Relaxed structures: BiInSb2S6

Hydrostatic pressure was applied to BiInSb2S6. The atoms and the lattice relaxed at each pressure.

BiInSb2S6 (Cm), relaxed in PBEsol+D3(BJ) (VASP):
{"group": "Cm", "cell": {"a": 17.642, "b": 3.842, "c": 6.686, "beta": 97.11}, "sites": [["Bi", "2a", 0.401, 0.5, 0.2988], ["In", "2a", 0.1004, 0.5, 0.1997], ["S", "2a", 0.0036, 0.5, 0.4873], ["S", "2a", 0.0065, 0, 0.0166], ["S", "2a", 0.177, 0, 0.3876], ["S", "2a", 0.1792, 0.5, 0.8945], ["S", "2a", 0.3141, 0, 0.0877], ["S", "2a", 0.3177, 0.5, 0.6249], ["Sb", "2a", 0.1028, 0, 0.6973], ["Sb", "2a", 0.3977, 0, 0.8056]]}

BiInSb2S6 (Cm), relaxed in vdW-DF3-opt1 (Quantum ESPRESSO):
{"group": "Cm", "cell": {"a": 18.265, "b": 3.895, "c": 6.805, "beta": 96.95}, "sites": [["Bi", "2a", 0.4044, 0.5, 0.2989], ["In", "2a", 0.0977, 0.5, 0.1993], ["S", "2a", 0.0036, 0.5, 0.4844], ["S", "2a", 0.0067, 0, 0.0198], ["S", "2a", 0.1724, 0, 0.3862], ["S", "2a", 0.1749, 0.5, 0.8942], ["S", "2a", 0.3193, 0, 0.089], ["S", "2a", 0.3214, 0.5, 0.6258], ["Sb", "2a", 0.102, 0, 0.6966], ["Sb", "2a", 0.3975, 0, 0.8058]]}

BiInSb2S6 (Cm), relaxed in HSE06+D3(BJ) (our DFT code):
{"group": "Cm", "cell": {"a": 18.052, "b": 3.84, "c": 6.759, "beta": 96.82}, "sites": [["Bi", "2a", 0.4054, 0.5, 0.2976], ["In", "2a", 0.0973, 0.5, 0.1993], ["S", "2a", 0.0033, 0.5, 0.4813], ["S", "2a", 0.0072, 0, 0.0243], ["S", "2a", 0.172, 0, 0.3892], ["S", "2a", 0.1737, 0.5, 0.8917], ["S", "2a", 0.3203, 0, 0.0868], ["S", "2a", 0.3221, 0.5, 0.6285], ["Sb", "2a", 0.102, 0, 0.6956], ["Sb", "2a", 0.3966, 0, 0.8056]]}

BiInSb2S6 (Cm), at 2 GPa, relaxed in r2SCAN+D3(BJ) (our DFT code):
{"group": "Cm", "cell": {"a": 18.007, "b": 3.852, "c": 6.759, "beta": 96.88}, "sites": [["Bi", "2a", 0.4045, 0.5, 0.2986], ["In", "2a", 0.098, 0.5, 0.1996], ["S", "2a", 0.0038, 0.5, 0.4824], ["S", "2a", 0.0074, 0, 0.0225], ["S", "2a", 0.1737, 0, 0.3882], ["S", "2a", 0.1752, 0.5, 0.8934], ["S", "2a", 0.3186, 0, 0.0878], ["S", "2a", 0.3203, 0.5, 0.6262], ["Sb", "2a", 0.1029, 0, 0.6961], ["Sb", "2a", 0.3958, 0, 0.8053]]}

BiInSb2S6 (Cm), at 2 GPa, relaxed in rVV10 (our DFT code):
{"group": "Cm", "cell": {"a": 17.955, "b": 3.932, "c": 6.872, "beta": 97.06}, "sites": [["Bi", "2a", 0.4016, 0.5, 0.298], ["In", "2a", 0.1008, 0.5, 0.2009], ["S", "2a", 0.0033, 0.5, 0.4841], ["S", "2a", 0.007, 0, 0.0199], ["S", "2a", 0.1773, 0, 0.3885], ["S", "2a", 0.1784, 0.5, 0.8948], ["S", "2a", 0.3152, 0, 0.0886], ["S", "2a", 0.3173, 0.5, 0.6229], ["Sb", "2a", 0.1042, 0, 0.6977], ["Sb", "2a", 0.3948, 0, 0.8044]]}

BiInSb2S6 (Cm), at 2 GPa, relaxed in vdW-DF3-opt1 (Quantum ESPRESSO):
{"group": "Cm", "cell": {"a": 17.71, "b": 3.865, "c": 6.742, "beta": 97.09}, "sites": [["Bi", "2a", 0.0986, 0, 0.7016], ["In", "2a", 0.3996, 0, 0.7997], ["S", "2a", 0.1831, 0, 0.3767], ["S", "2a", 0.1859, 0.5, 0.9117], ["S", "2a", 0.3207, 0, 0.1044], ["S", "2a", 0.3225, 0.5, 0.6124], ["S", "2a", 0.4932, 0.5, 0.9819], ["S", "2a", 0.4963, 0, 0.514], ["Sb", "2a", 0.1038, 0.5, 0.1951], ["Sb", "2a", 0.3963, 0.5, 0.3024]]}

BiInSb2S6 (Cm), at 2 GPa, relaxed in HSE06+D3(BJ) (our DFT code):
{"group": "Cm", "cell": {"a": 17.578, "b": 3.813, "c": 6.695, "beta": 96.94}, "sites": [["Bi", "2a", 0.4026, 0.5, 0.2979], ["In", "2a", 0.0996, 0.5, 0.1998], ["S", "2a", 0.0034, 0.5, 0.4829], ["S", "2a", 0.0072, 0, 0.0221], ["S", "2a", 0.1762, 0, 0.3898], ["S", "2a", 0.1773, 0.5, 0.8928], ["S", "2a", 0.3159, 0, 0.0863], ["S", "2a", 0.3187, 0.5, 0.6266], ["Sb", "2a", 0.1034, 0, 0.6962], ["Sb", "2a", 0.3958, 0, 0.8055]]}

BiInSb2S6 (Cm), at 4 GPa, relaxed in r2SCAN+D3(BJ) (our DFT code):
{"group": "Cm", "cell": {"a": 17.63, "b": 3.826, "c": 6.702, "beta": 96.95}, "sites": [["Bi", "2a", 0.0978, 0, 0.7015], ["In", "2a", 0.4003, 0, 0.7998], ["S", "2a", 0.1822, 0, 0.375], ["S", "2a", 0.1848, 0.5, 0.9129], ["S", "2a", 0.3221, 0, 0.1058], ["S", "2a", 0.3231, 0.5, 0.6113], ["S", "2a", 0.4927, 0.5, 0.9793], ["S", "2a", 0.4962, 0, 0.5163], ["Sb", "2a", 0.1044, 0.5, 0.1949], ["Sb", "2a", 0.3963, 0.5, 0.3033]]}

BiInSb2S6 (Cm), at 4 GPa, relaxed in rVV10 (our DFT code):
{"group": "Cm", "cell": {"a": 17.613, "b": 3.904, "c": 6.814, "beta": 97.12}, "sites": [["Bi", "2a", 0.3997, 0.5, 0.2979], ["In", "2a", 0.1023, 0.5, 0.2015], ["S", "2a", 0.0034, 0.5, 0.4852], ["S", "2a", 0.0071, 0, 0.0187], ["S", "2a", 0.18, 0, 0.3893], ["S", "2a", 0.1806, 0.5, 0.8954], ["S", "2a", 0.3123, 0, 0.088], ["S", "2a", 0.3151, 0.5, 0.6219], ["Sb", "2a", 0.1047, 0, 0.6981], ["Sb", "2a", 0.3947, 0, 0.804]]}

BiInSb2S6 (Cm), at 4 GPa, relaxed in vdW-DF3-opt1 (Quantum ESPRESSO):
{"group": "Cm", "cell": {"a": 17.376, "b": 3.838, "c": 6.687, "beta": 97.17}, "sites": [["Bi", "2a", 0.1004, 0, 0.7018], ["In", "2a", 0.3981, 0, 0.7991], ["S", "2a", 0.1857, 0, 0.3782], ["S", "2a", 0.189, 0.5, 0.9122], ["S", "2a", 0.3181, 0, 0.1037], ["S", "2a", 0.3195, 0.5, 0.6115], ["S", "2a", 0.493, 0.5, 0.9831], ["S", "2a", 0.4962, 0, 0.5128], ["Sb", "2a", 0.1043, 0.5, 0.1956], ["Sb", "2a", 0.3955, 0.5, 0.3019]]}

BiInSb2S6 (Cm), at 4 GPa, relaxed in HSE06+D3(BJ) (our DFT code):
{"group": "Cm", "cell": {"a": 17.266, "b": 3.785, "c": 6.643, "beta": 96.95}, "sites": [["Bi", "2a", 0.4007, 0.5, 0.2978], ["In", "2a", 0.1011, 0.5, 0.2004], ["S", "2a", 0.0034, 0.5, 0.4843], ["S", "2a", 0.0072, 0, 0.0205], ["S", "2a", 0.179, 0, 0.3903], ["S", "2a", 0.1797, 0.5, 0.8935], ["S", "2a", 0.3128, 0, 0.0859], ["S", "2a", 0.3164, 0.5, 0.6253], ["Sb", "2a", 0.1041, 0, 0.6969], ["Sb", "2a", 0.3955, 0, 0.8052]]}

BiInSb2S6 (Cm), at 8 GPa, relaxed in r2SCAN+D3(BJ) (our DFT code):
{"group": "Cm", "cell": {"a": 17.14, "b": 3.78, "c": 6.606, "beta": 97.06}, "sites": [["Bi", "2a", 0.3993, 0.5, 0.2982], ["In", "2a", 0.1018, 0.5, 0.2011], ["S", "2a", 0.0038, 0.5, 0.4858], ["S", "2a", 0.0073, 0, 0.0184], ["S", "2a", 0.181, 0, 0.3898], ["S", "2a", 0.1812, 0.5, 0.895], ["S", "2a", 0.3108, 0, 0.0862], ["S", "2a", 0.3145, 0.5, 0.6234], ["Sb", "2a", 0.1046, 0, 0.6974], ["Sb", "2a", 0.3956, 0, 0.8046]]}

BiInSb2S6 (Cm), at 8 GPa, relaxed in rVV10 (our DFT code):
{"group": "Cm", "cell": {"a": 17.152, "b": 3.851, "c": 6.719, "beta": 97.18}, "sites": [["Bi", "2a", 0.3974, 0.5, 0.2975], ["In", "2a", 0.1039, 0.5, 0.2024], ["S", "2a", 0.0035, 0.5, 0.4866], ["S", "2a", 0.0072, 0, 0.0172], ["S", "2a", 0.1834, 0.5, 0.8961], ["S", "2a", 0.1836, 0, 0.3906], ["S", "2a", 0.3085, 0, 0.087], ["S", "2a", 0.3122, 0.5, 0.6207], ["Sb", "2a", 0.1052, 0, 0.6985], ["Sb", "2a", 0.3949, 0, 0.8035]]}

BiInSb2S6 (Cm), at 8 GPa, relaxed in PBEsol+D3(BJ) (VASP):
{"group": "Cm", "cell": {"a": 16.703, "b": 3.738, "c": 6.478, "beta": 97.39}, "sites": [["Bi", "2a", 0.3964, 0.5, 0.2971], ["In", "2a", 0.104, 0.5, 0.2018], ["S", "2a", 0.0041, 0.5, 0.4921], ["S", "2a", 0.0071, 0, 0.0126], ["S", "2a", 0.1862, 0, 0.3907], ["S", "2a", 0.1872, 0.5, 0.8973], ["S", "2a", 0.3041, 0, 0.0864], ["S", "2a", 0.3093, 0.5, 0.6194], ["Sb", "2a", 0.1056, 0, 0.6988], ["Sb", "2a", 0.3958, 0, 0.8037]]}

BiInSb2S6 (Cm), at 8 GPa, relaxed in vdW-DF3-opt1 (Quantum ESPRESSO):
{"group": "Cm", "cell": {"a": 16.949, "b": 3.789, "c": 6.592, "beta": 97.27}, "sites": [["Bi", "2a", 0.1025, 0, 0.7025], ["In", "2a", 0.3966, 0, 0.7982], ["S", "2a", 0.189, 0, 0.3803], ["S", "2a", 0.1931, 0.5, 0.9129], ["S", "2a", 0.3149, 0, 0.1028], ["S", "2a", 0.3158, 0.5, 0.6101], ["S", "2a", 0.4928, 0.5, 0.9848], ["S", "2a", 0.4961, 0, 0.5108], ["Sb", "2a", 0.1047, 0.5, 0.1965], ["Sb", "2a", 0.3946, 0.5, 0.3012]]}

BiInSb2S6 (Cm), at 8 GPa, relaxed in HSE06+D3(BJ) (our DFT code):
{"group": "Cm", "cell": {"a": 16.841, "b": 3.742, "c": 6.552, "beta": 97.07}, "sites": [["Bi", "2a", 0.1017, 0, 0.7024], ["In", "2a", 0.3972, 0, 0.7987], ["S", "2a", 0.1865, 0, 0.3764], ["S", "2a", 0.1911, 0.5, 0.9149], ["S", "2a", 0.3172, 0.5, 0.6087], ["S", "2a", 0.3173, 0, 0.1057], ["S", "2a", 0.4927, 0.5, 0.9815], ["S", "2a", 0.4965, 0, 0.5139], ["Sb", "2a", 0.1045, 0.5, 0.1951], ["Sb", "2a", 0.3951, 0.5, 0.3027]]}
